Hg2Zn3Te5 (I-4m2)

The starting structure is that of ZnTe (F-43m), with 2/5 of the Zn replaced by Hg in one ordered arrangement.

PBEsol: plane-wave DFT (VASP), gave the structure
PET-OMAD-S+D3(BJ): machine-learned potential, relaxed for itself
r2SCAN: meta-GGA DFT (VASP), at the PBEsol geometry

Computing times, on virtual CPUs of a shared Intel Xeon server
Method | k-points | One run
PBEsol (VASP) | 6×6×6 | 4.3 min on 1 CPU
r2SCAN (VASP) | 6×6×6 | 19 min on 2 CPUs
PET-OMAD-S+D3(BJ) | n/a | under 1 s on 1 CPU
One run is the wall time to compute the 10-atom cell from scratch, at fixed geometry with those k-points, plus any analysis of its bands, orbitals and charges, which differs between methods.

Spin-orbit coupling is left out of the properties listed below, though the crystal holds Hg and Te.

Property | Method and value
Band gap (eV) | PBEsol gives 0.19, r2SCAN gives 0.68
Formation energy (eV/atom) | PBEsol gives −0.285, PET-OMAD-S+D3(BJ) gives −0.196
Volume per atom (Å³) | PBEsol gives 30.49, PET-OMAD-S+D3(BJ) gives 29.40
Bulk modulus (GPa) | PBEsol gives 47
Shear modulus (GPa) | PBEsol gives 19
Debye temperature from elasticity (K) | PBEsol gives 179

The PBEsol gap is so narrow that the bands may be crossed or inverted.

At 0 K, PBEsol finds no imaginary vibration at the zone centre, though PET-OMAD-S+D3(BJ) finds a vibration that is very soft or unstable.

The crystal is tetragonal (I-4m2). Its primitive cell in extended XYZ format, in Å:
10
Lattice="0 -4.4076 0 -4.4076 0 0 2.2038 -2.2038 -15.6952" pbc="T T T"
Zn 0 -4.408 -12.752
Zn 0 0 0
Zn -2.204 -2.204 -2.943
Te 0 -2.204 -7.848
Te -2.204 -4.408 -11.297
Te 0 -2.204 -14.225
Te 0 -2.204 -1.47
Te -2.204 -4.408 -4.398
Hg 0 -4.408 -6.128
Hg -2.204 -2.204 -9.567

Zn has 4 Te at 2.64 to 2.65 Å; Hg has 4 Te at 2.80 Å.